Relaxed structures: WB3

In WB3, every W atom was replaced by Cr or Re. Each began in the structure of WB3, and the atoms and the lattice relaxed within its symmetry.

WB3 (R-3m), relaxed in PBEsol (GPAW):
{"group": "R-3m", "cell": {"a": 5.197, "c": 9.315}, "sites": [["B", "18f", 0, 0.3351, 0], ["W", "6c", 0, 0, 0.1662]]}

WB3 (R-3m), relaxed in SCAN+rVV10 (VASP):
{"group": "R-3m", "cell": {"a": 5.175, "c": 9.362}, "sites": [["B", "18f", 0, 0.335, 0], ["W", "6c", 0, 0, 0.1662]]}

CrB3 (R-3m), relaxed in SCAN+rVV10 (VASP):
{"group": "R-3m", "cell": {"a": 5.128, "c": 8.223}, "sites": [["B", "18f", 0, 0.3336, 0], ["Cr", "6c", 0, 0, 0.164]]}

ReB3 (R-3m), relaxed in SCAN+rVV10 (VASP):
{"group": "R-3m", "cell": {"a": 5.152, "c": 9.38}, "sites": [["B", "18f", 0, 0.3285, 0], ["Re", "6c", 0, 0, 0.1849]]}

CrB3 (R-3m), held on the lattice of WB3, relaxed in r2SCAN (VASP):
{"group": "R-3m", "cell": {"a": 5.2, "c": 9.385}, "sites": [["B", "18f", 0, 0.3312, 0], ["Cr", "6c", 0, 0, 0.1627]]}

CrB3 (R-3m), held on the lattice of WB3, relaxed in PBEsol (GPAW):
{"group": "R-3m", "cell": {"a": 5.197, "c": 9.314}, "sites": [["B", "18f", 0, 0.3316, 0], ["Cr", "6c", 0, 0, 0.163]]}

CrB3 (R-3m), held on the lattice of WB3, relaxed in SCAN+rVV10 (VASP):
{"group": "R-3m", "cell": {"a": 5.175, "c": 9.363}, "sites": [["B", "18f", 0, 0.3313, 0], ["Cr", "6c", 0, 0, 0.1632]]}
